Relaxed structures from a DFT study of Br on O's site in TiO2 (I41/amd)

They can include metastable forms and reference structures, such as a clean host or a free molecule. Learned potentials proposed many of the starting structures, and made any amorphous part.

A periodic cell (BrO47Ti24, charge +2, net moment 1 μB), relaxed in DD-RSH-CAM:
72
Lattice="0 0 9.58 -7.5551 7.5551 0 -9.4438 -1.8888 4.79" pbc="T T T"
Ti -3.852 2.824 1.176
Ti -7.588 6.261 1.272
O -5.692 2.825 1.62
O -9.422 6.643 1.61
O -11.333 6.622 3.141
O -7.576 2.783 3.158
O -3.798 2.82 3.155
O -7.553 6.518 3.18
Ti -9.478 2.898 3.528
Ti -5.665 -0.972 3.584
Ti -5.67 2.812 3.601
Ti -9.453 6.637 3.564
O -5.643 0.924 4.01
O -1.848 0.97 4.002
O -13.248 4.711 4.021
O -5.663 4.679 4.047
O -9.462 4.763 3.974
O -9.571 0.956 4.086
O -13.149 2.8 5.533
O -9.501 2.998 5.534
O -9.459 6.659 5.541
O -5.692 -0.964 5.555
O -5.666 2.809 5.569
Br -8.547 -0.839 5.93
Ti -5.546 0.92 5.946
Ti -1.887 0.99 5.964
Ti -9.658 1.308 6.019
Ti -13.221 4.661 5.989
Ti -5.665 4.684 5.996
Ti -9.476 4.86 5.997
O -7.563 1.247 6.317
O -11.386 0.944 6.4
O -3.763 0.954 6.394
O -7.568 4.747 6.42
O -11.344 4.754 6.419
O -15.07 4.37 6.455
O -5.699 0.879 7.903
O -1.893 0.942 7.941
O -9.468 1.076 7.939
O -9.45 4.752 7.942
O -13.221 4.75 7.963
O -5.687 4.73 7.963
Ti -7.563 4.699 8.329
Ti -7.568 0.948 8.422
Ti -3.8 0.938 8.391
Ti -11.372 0.961 8.41
Ti -15.091 4.651 8.381
Ti -11.348 4.736 8.379
O -7.584 -0.976 8.792
O -7.526 2.809 8.779
O -3.83 2.816 8.788
O -11.375 2.852 8.808
O -11.327 6.617 8.807
O -7.586 6.651 8.938
O -7.561 0.909 10.318
O -3.795 0.945 10.334
O -11.36 0.956 10.341
O -7.652 4.578 10.341
O -15.108 4.69 10.354
O -11.314 4.73 10.353
Ti -7.49 -1.032 10.741
Ti -7.572 2.714 10.8
Ti -11.371 2.869 10.764
Ti -11.331 6.613 10.762
O -5.653 -0.969 11.168
O -9.446 -0.931 11.2
O -13.238 2.826 11.198
O -9.467 2.788 11.201
O -7.541 -0.939 12.679
O -11.356 2.866 12.726
Ti -9.458 -0.91 13.05
Ti -13.228 2.828 13.164

A periodic cell (BrO47Ti24, charge +1), relaxed in DD-RSH-CAM:
72
Lattice="0 0 9.58 -7.5551 7.5551 0 -9.4438 -1.8888 4.79" pbc="T T T"
Ti -3.764 2.87 1.203
Ti -7.471 6.241 1.281
O -5.661 2.792 1.628
O -9.507 6.282 1.672
O -7.559 2.836 3.142
O -3.792 2.787 3.18
O -7.546 6.475 3.183
O -11.361 6.683 3.176
Ti -9.456 2.846 3.528
Ti -5.666 -0.939 3.592
Ti -5.667 2.821 3.586
Ti -9.48 6.577 3.562
O -5.697 0.943 4.026
O -1.852 0.967 3.975
O -13.203 4.732 4.003
O -5.631 4.7 4.019
O -9.497 4.751 4.02
O -9.396 0.977 4.085
O -13.314 2.858 5.535
O -9.391 2.996 5.545
O -9.472 6.656 5.549
O -5.705 -0.945 5.556
O -5.695 2.827 5.565
Br -10.157 -0.944 5.887
Ti -1.936 1.001 5.936
Ti -5.646 0.938 5.977
Ti -13.206 4.725 5.968
Ti -5.649 4.684 5.978
Ti -9.463 4.863 6
Ti -9.371 1.32 6.081
O -7.561 0.974 6.412
O -3.794 0.964 6.384
O -15.123 4.692 6.408
O -11.347 4.748 6.407
O -7.555 4.784 6.414
O -11.387 1.298 6.466
O -5.653 0.91 7.949
O -1.901 0.95 7.885
O -13.231 4.729 7.936
O -5.664 4.691 7.94
O -9.437 1.061 7.973
O -9.451 4.737 7.951
Ti -7.549 4.704 8.319
Ti -7.534 0.938 8.373
Ti -3.766 0.948 8.395
Ti -11.363 0.992 8.373
Ti -15.101 4.706 8.395
Ti -11.356 4.729 8.383
O -7.585 -0.971 8.794
O -7.522 2.791 8.777
O -3.759 2.832 8.82
O -11.351 2.861 8.823
O -11.314 6.615 8.82
O -7.498 6.581 8.875
O -7.549 0.897 10.338
O -11.362 0.964 10.342
O -7.531 4.56 10.323
O -15.099 4.706 10.344
O -11.426 4.713 10.339
O -3.701 0.947 10.361
Ti -7.512 -1.003 10.752
Ti -7.53 2.702 10.783
Ti -11.357 2.855 10.774
Ti -11.323 6.586 10.779
O -5.675 -0.953 11.2
O -9.445 -0.941 11.183
O -13.232 2.819 11.203
O -9.453 2.811 11.196
O -7.571 -0.957 12.734
O -11.338 2.832 12.742
Ti -9.43 -0.942 13.038
Ti -13.235 2.833 13.17

A periodic cell (BrO47Ti24, net moment 1 μB), relaxed in DD-RSH-CAM:
72
Lattice="0 0 9.58 -7.5551 7.5551 0 -9.4438 -1.8888 4.79" pbc="T T T"
Ti -3.773 2.864 1.198
Ti -7.478 6.235 1.297
O -5.668 2.802 1.629
O -9.501 6.281 1.679
O -7.564 2.845 3.139
O -3.807 2.793 3.2
O -7.549 6.463 3.184
O -11.364 6.677 3.196
Ti -9.463 2.822 3.527
Ti -5.681 -0.936 3.595
Ti -5.67 2.813 3.589
Ti -9.501 6.565 3.564
O -5.71 0.949 4.017
O -1.851 0.964 3.97
O -5.641 4.699 4.026
O -13.205 4.751 4.019
O -9.494 4.757 4.025
O -9.404 0.993 4.072
O -9.426 3.004 5.545
O -5.726 -0.931 5.558
O -5.71 2.831 5.569
O -13.317 2.892 5.575
O -9.466 6.651 5.553
Br -10.15 -0.946 5.868
Ti -1.936 0.996 5.931
Ti -5.654 0.94 5.989
Ti -13.209 4.737 5.977
Ti -5.648 4.687 5.98
Ti -9.476 4.862 6.004
Ti -9.397 1.333 6.083
O -3.796 0.959 6.348
O -7.604 0.989 6.382
O -15.134 4.701 6.408
O -11.354 4.776 6.42
O -7.559 4.782 6.415
O -11.402 1.288 6.468
O -1.822 0.954 7.847
O -5.732 0.9 7.905
O -13.24 4.723 7.947
O -5.67 4.708 7.946
O -9.461 1.07 7.966
O -9.452 4.718 7.952
Ti -7.55 4.71 8.319
Ti -7.533 0.944 8.353
Ti -3.766 0.945 8.392
Ti -11.374 0.989 8.377
Ti -15.101 4.708 8.397
Ti -11.356 4.734 8.41
O -7.6 -0.979 8.789
O -11.368 2.846 8.84
O -7.53 2.794 8.776
O -3.763 2.909 8.866
O -11.316 6.539 8.866
O -7.5 6.576 8.861
O -7.53 0.9 10.329
O -11.357 0.953 10.346
O -7.543 4.56 10.327
O -15.077 4.704 10.342
O -3.707 0.947 10.406
O -11.42 4.68 10.381
Ti -7.507 -0.994 10.745
Ti -7.535 2.701 10.782
Ti -11.373 2.845 10.789
Ti -11.328 6.589 10.779
O -9.409 -0.955 11.137
O -5.662 -0.959 11.195
O -13.241 2.795 11.212
O -9.453 2.782 11.199
O -7.559 -0.953 12.717
O -11.342 2.851 12.751
Ti -9.45 -0.966 13.002
Ti -13.238 2.828 13.202

A periodic cell (BrO47Ti24, charge +6, atomic moments summing to 0.9 μB), relaxed in r2SCAN:
72
Lattice="0 0 9.58 -7.5551 7.5551 0 -9.4438 -1.8888 4.79" pbc="T T T"
Br -1.883 0.873 1.067
Ti -3.953 3.031 1.201
O -3.624 0.929 1.275
Ti -7.33 6.305 1.349
O -9.447 6.611 1.452
O -5.726 2.849 1.558
O -7.566 2.767 3.142
O -3.766 2.925 3.137
O -11.323 6.499 3.16
O -7.559 6.553 3.167
Ti -9.451 2.936 3.538
Ti -5.686 -0.979 3.607
Ti -5.693 2.799 3.6
Ti -9.463 6.615 3.661
O -1.929 0.954 3.913
O -5.619 0.914 3.95
O -13.199 4.684 3.977
O -9.422 4.735 3.983
O -5.65 4.676 4
O -9.434 0.972 4.106
O -9.336 -1.675 5.009
O -5.694 -0.969 5.547
O -9.426 6.663 5.544
O -5.727 2.795 5.56
O -13.085 2.866 5.568
O -9.429 2.965 5.627
Ti -5.691 0.931 5.906
Ti -1.88 0.978 5.944
Ti -9.323 1.265 6.022
Ti -5.642 4.683 5.98
Ti -13.114 4.762 5.984
Ti -9.386 4.852 6.032
O -11.324 0.89 6.209
O -7.574 0.819 6.32
O -3.798 0.942 6.328
O -14.988 4.513 6.434
O -7.526 4.697 6.352
O -11.269 4.785 6.42
O -9.49 0.898 7.891
O -5.707 0.884 7.911
O -1.865 0.941 7.884
O -5.675 4.728 7.998
O -13.145 4.772 8.002
O -9.359 4.932 7.987
Ti -3.847 0.935 8.183
Ti -7.574 0.76 8.331
Ti -7.522 4.404 8.279
Ti -11.364 1.006 8.422
Ti -14.983 4.631 8.418
Ti -11.26 4.753 8.371
O -7.624 2.688 8.678
O -11.229 2.871 8.743
O -7.597 -1.036 8.75
O -3.843 2.712 8.872
O -11.336 6.717 8.906
O -7.573 4.661 10.192
O -11.361 0.95 10.315
O -7.567 0.89 10.308
O -15.053 4.674 10.379
O -11.345 4.659 10.376
Ti -7.579 -1.025 10.725
Ti -7.615 2.694 10.755
Ti -11.351 2.794 10.785
Ti -11.528 6.398 10.81
O -9.446 -0.902 11.083
O -5.711 -0.896 11.154
O -13.216 2.768 11.193
O -9.456 2.843 11.175
O -7.561 -1.002 12.699
O -11.322 2.757 12.755
Ti -9.391 -0.706 13
Ti -13.207 2.831 13.147

A periodic cell (BrO47Ti24, charge +3), relaxed in r2SCAN:
72
Lattice="0 0 9.58 -7.5551 7.5551 0 -9.4438 -1.8888 4.79" pbc="T T T"
Ti -3.851 2.817 1.183
Ti -7.685 6.297 1.222
O -5.717 2.849 1.606
O -9.452 6.765 1.58
O -11.314 6.611 3.139
O -7.606 2.741 3.196
O -3.813 2.82 3.181
O -7.559 6.562 3.176
Ti -5.613 -0.958 3.585
Ti -5.69 2.808 3.588
Ti -9.496 2.929 3.561
Ti -9.457 6.685 3.577
O -5.687 0.935 3.971
O -1.86 0.974 3.994
O -13.232 4.708 3.978
O -5.69 4.697 3.998
O -9.443 4.753 3.96
O -9.534 0.818 4.166
O -5.41 -0.952 5.525
O -13.211 2.816 5.578
O -5.711 2.824 5.579
O -9.53 2.969 5.57
O -9.489 6.667 5.562
Ti -5.549 0.958 5.942
Ti -13.101 4.674 5.946
Ti -1.89 1.011 5.988
Ti -9.618 1.259 6.008
Ti -5.663 4.681 6.002
Ti -9.434 4.867 6.007
Br -7.978 -0.926 6.088
O -7.654 1.059 6.233
O -15.181 4.594 6.265
O -11.394 0.869 6.388
O -3.767 1.051 6.366
O -11.315 4.686 6.398
O -7.578 4.727 6.404
O -5.738 0.881 7.878
O -13.273 4.733 7.903
O -1.92 0.936 7.96
O -9.466 0.998 7.958
O -9.46 4.795 7.977
O -5.706 4.765 7.985
Ti -7.577 4.645 8.349
Ti -7.592 0.921 8.417
Ti -11.383 0.965 8.39
Ti -3.804 0.953 8.373
Ti -15.13 4.664 8.435
Ti -11.369 4.732 8.392
O -7.555 -0.975 8.848
O -7.551 2.812 8.752
O -3.864 2.828 8.776
O -11.375 2.85 8.782
O -11.377 6.617 8.761
O -7.608 6.718 8.952
O -3.841 0.951 10.334
O -7.588 0.911 10.35
O -11.338 0.968 10.359
O -7.686 4.584 10.367
O -15.13 4.68 10.372
O -11.316 4.733 10.364
Ti -11.348 6.628 10.735
Ti -7.487 -1.01 10.773
Ti -7.591 2.705 10.834
Ti -11.366 2.853 10.771
O -5.65 -0.951 11.146
O -9.443 -0.938 11.176
O -13.246 2.823 11.184
O -9.485 2.805 11.203
O -7.528 -0.963 12.728
O -11.36 2.799 12.772
Ti -9.43 -0.946 13.039
Ti -13.25 2.825 13.168

A periodic cell (BrO47Ti24, charge +6, atomic moments summing to 0.9 μB), relaxed in r2SCAN:
72
Lattice="0 0 9.58 -7.5551 7.5551 0 -9.4438 -1.8888 4.79" pbc="T T T"
Ti -7.785 6.567 1.042
Ti -3.764 2.826 1.169
O -5.621 2.796 1.588
O -9.485 6.569 1.632
O -7.064 6.502 2.823
O -3.806 2.72 3.175
O -7.525 2.822 3.159
O -11.415 6.579 3.224
Ti -9.433 2.837 3.518
Ti -5.76 -1.003 3.63
Ti -5.697 2.72 3.598
Ti -9.694 6.464 3.579
O -1.811 0.93 3.784
O -9.446 0.941 3.948
O -13.174 4.693 3.948
O -9.332 4.709 3.926
O -5.691 0.876 4.032
O -5.507 4.605 4.026
O -9.391 -0.985 5.511
O -9.37 2.861 5.528
O -9.386 6.646 5.465
O -5.881 -1.033 5.591
O -13.252 2.841 5.59
O -5.705 2.757 5.603
Ti -9.431 1.003 5.808
Ti -12.91 4.685 5.88
Ti -9.272 4.736 5.941
Ti -5.701 0.864 5.974
Ti -1.961 0.952 6.022
Ti -5.574 4.589 6.021
O -3.81 0.829 6.347
O -11.196 4.789 6.294
O -7.47 4.775 6.364
O -11.223 1.002 6.466
O -7.635 0.956 6.504
O -13.217 4.72 7.775
O -1.892 0.937 7.917
O -9.408 4.745 7.921
O -5.597 1.016 7.981
O -5.621 4.658 7.977
Br -9.365 -0.897 8.23
Ti -7.479 4.756 8.331
O -9.426 0.866 8.396
Ti -3.735 0.963 8.398
Ti -11.525 1.123 8.388
Ti -7.341 1.167 8.414
Ti -11.227 4.776 8.352
O -7.535 -0.922 8.628
Ti -14.864 4.506 8.552
O -11.36 2.895 8.744
O -7.604 6.612 8.698
O -3.682 2.83 8.796
O -7.618 2.905 8.78
O -11.385 6.618 8.77
O -11.407 0.916 10.317
O -7.456 0.944 10.341
O -11.31 4.726 10.319
O -7.399 4.751 10.33
O -3.705 0.933 10.357
O -15.03 4.73 10.359
Ti -11.439 6.611 10.712
Ti -7.549 -0.9 10.84
Ti -11.29 2.852 10.78
Ti -7.5 2.873 10.8
O -9.443 -0.911 11.116
O -9.407 2.832 11.138
O -5.676 -0.937 11.181
O -13.176 2.809 11.18
O -7.586 -0.965 12.734
O -11.291 2.859 12.74
Ti -9.464 -0.961 13.11
Ti -13.184 2.806 13.157

A periodic cell (BrO47Ti24, charge +4, atomic moments summing to 0.8 μB), relaxed in r2SCAN:
72
Lattice="0 0 9.58 -7.5551 7.5551 0 -9.4438 -1.8888 4.79" pbc="T T T"
Ti -3.829 2.779 1.181
Ti -7.68 6.301 1.207
O -5.697 2.848 1.607
O -9.447 6.742 1.577
O -7.528 6.628 3.136
O -7.589 2.71 3.204
O -3.795 2.85 3.175
O -11.312 6.597 3.174
Ti -5.629 -0.965 3.541
Ti -5.667 2.814 3.568
Ti -9.478 2.935 3.564
Ti -9.442 6.687 3.574
O -5.622 0.925 4.001
O -1.886 0.976 3.987
O -13.176 4.718 4.013
O -5.726 4.701 3.997
O -9.39 4.753 3.952
O -9.509 0.802 4.193
O -9.404 6.665 5.55
O -5.658 -0.955 5.634
O -13.175 2.784 5.581
O -5.664 2.853 5.582
O -9.573 2.976 5.583
Ti -1.9 1.009 5.976
Ti -5.556 1.051 5.957
Ti -9.606 1.269 6.011
Ti -13.089 4.58 5.967
Ti -5.661 4.717 6.015
Ti -9.416 4.876 6.007
Br -7.873 -0.949 6.12
O -7.617 1.02 6.219
O -15.144 4.643 6.231
O -11.371 0.848 6.387
O -3.77 0.921 6.354
O -7.561 4.688 6.41
O -11.313 4.805 6.384
O -9.435 0.95 7.942
O -5.724 0.941 7.899
O -13.257 4.665 7.926
O -1.92 0.957 7.95
O -9.446 4.813 7.972
O -5.692 4.792 7.992
Ti -7.566 0.932 8.432
Ti -3.802 0.939 8.375
Ti -11.366 0.965 8.384
Ti -7.565 4.646 8.355
Ti -15.104 4.663 8.448
Ti -11.345 4.736 8.397
O -11.314 2.847 8.772
O -7.562 2.821 8.756
O -3.846 2.824 8.768
O -11.392 6.613 8.778
O -7.5 -0.967 8.862
O -7.598 6.748 8.957
O -3.84 0.934 10.34
O -7.563 0.917 10.357
O -11.355 0.962 10.361
O -7.657 4.591 10.382
O -15.13 4.691 10.373
O -11.3 4.727 10.366
Ti -11.335 6.61 10.746
Ti -7.505 -0.992 10.778
Ti -7.582 2.711 10.847
Ti -11.349 2.847 10.769
O -5.647 -0.968 11.177
O -9.439 -0.923 11.161
O -13.231 2.837 11.187
O -9.467 2.802 11.205
O -7.536 -0.952 12.743
O -11.339 2.8 12.769
Ti -9.449 -0.935 13.018
Ti -13.225 2.815 13.153
